Crystal record: Al5Sb4As (I-4)

This crystal was derived from Al5P4As (I-4; itself made from AlP by substitution) by replacing P by Sb.

VASP relaxed the cell in PBE, with PBE PAW potentials (Al, As, Sb), a 370 eV cutoff, Gaussian smearing of 0.02 eV. That geometry also served for the hybrid HSE06@PBE (GPAW) and r2SCAN (VASP). A copy was also relaxed with the machine-learned potential MACE-MPA-0.

Computing times, on virtual CPUs of a shared server
Method | k-points | One run
PBE (VASP) | 5×5×5 | not given
r2SCAN (VASP) | 5×5×5 | not given
HSE06@PBE (GPAW) | 3×3×3 | 2.1 min on 4 CPUs
MACE-MPA-0 | n/a | under 1 s on 1 CPU
One run is the wall time to compute the 10-atom cell from scratch, at fixed geometry with those k-points, plus any analysis of its bands, orbitals and charges, which differs between methods.

The HSE06@PBE k-mesh misses a band edge, which was reached by a step of 0.20 eV along the PBE bands.

The crystal is tetragonal, I-4 (No. 82), with a = 9.689 Å, c = 6.131 Å. Its sites are Al 8g (0.309, 0.405, 0.234), 2d (1/2, 0, 1/4); Sb 8g (0.101, 0.296, 0.000); As 2b (0, 0, 1/2).

At 0 K, MACE-MPA-0 finds no imaginary vibration in a supercell of 80 atoms.

Property | Method and value
Band gap (eV) | PBE gives 1.28, HSE06@PBE gives 1.84, r2SCAN gives 1.57
Formation energy (eV/atom) | PBE gives −0.222, MACE-MPA-0 gives −0.214
Volume per atom (Å³) | PBE gives 28.78, MACE-MPA-0 gives 28.43
Bulk modulus (GPa) | MACE-MPA-0 gives 55
Harmonic-mean hole mass (m_e) | PBE gives 0.17

In PBE the valence edge is mainly Sb p.